Crystal record: Ti3Ru3C4 (P3m1)

This crystal was derived from Ti3Cr3C4 (P3m1; itself made from Ti3C2 by substitution) by replacing Cr by V, then replacing V by Ru.

How was it computed?
The geometry is from r2SCAN (500 eV cutoff) under symmetry constraints. Values from the hybrid HSE06 and PBEsol follow a separate relaxation.

Computing times, on virtual CPUs of a shared AMD EPYC server
Method | k-points | One run
r2SCAN | 11×11×2 | 62 s on 1 CPU
PBEsol | 11×11×2 | 32 s on 1 CPU
r2SCAN (second run) | 11×11×2 | 39 s on 1 CPU
HSE06 | 10×10×2 | 78 s on 4 CPUs
HSE03 | 10×10×2 | 72 s on 4 CPUs
One run is the wall time to compute the 10-atom cell from scratch, at fixed geometry with those k-points, plus any analysis of its bands, orbitals and charges, which differs between methods.

A machine-learned potential finds that this structure, once disturbed, distorts and gains at least 105 meV per atom. The formation energy's elemental references include diamond-cubic C. The density of states is a broadened average over interpolated bands, and can be 20% or more from the value at the Fermi level itself.

Where are the atoms?
data_Ti3Ru3C4
_symmetry_space_group_name_H-M 'P3m1'
_symmetry_Int_Tables_number 156
_cell_length_a 3.21
_cell_length_b 3.21
_cell_length_c 13.831
_cell_angle_alpha 90
_cell_angle_beta 90
_cell_angle_gamma 120
loop_
_atom_site_label
_atom_site_fract_x
_atom_site_fract_y
_atom_site_fract_z
C1 0.6667 0.3333 0.885
C2 0.3333 0.6667 0.4316
C3 0.6667 0.3333 0.6001
C4 0.3333 0.6667 0.0702
Ti1 0.6667 0.3333 0.3577
Ti2 0.6667 0.3333 0.1471
Ti3 0.3333 0.6667 0.66
Ru1 0.3333 0.6667 0.8434
Ru2 0 0 0.0075
Ru3 0 0 0.4974

What does the calculation predict?
Method | Band gap (eV) | Formation energy (eV/atom) | Volume per atom (Å³) | Density of states at E_F (states/eV per atom)
r2SCAN | 0.13 | −0.087 | 12.34 | n/a
HSE06 | 0.47 | −0.103 | 12.16 | n/a
PBEsol | 0.00 | −0.015 | 12.02 | 0.56

What is known of its stability?
At 0 K, the machine-learned potential MACE-MPA-0 finds it unstable, with imaginary vibration at the zone centre (down to 98i cm⁻¹).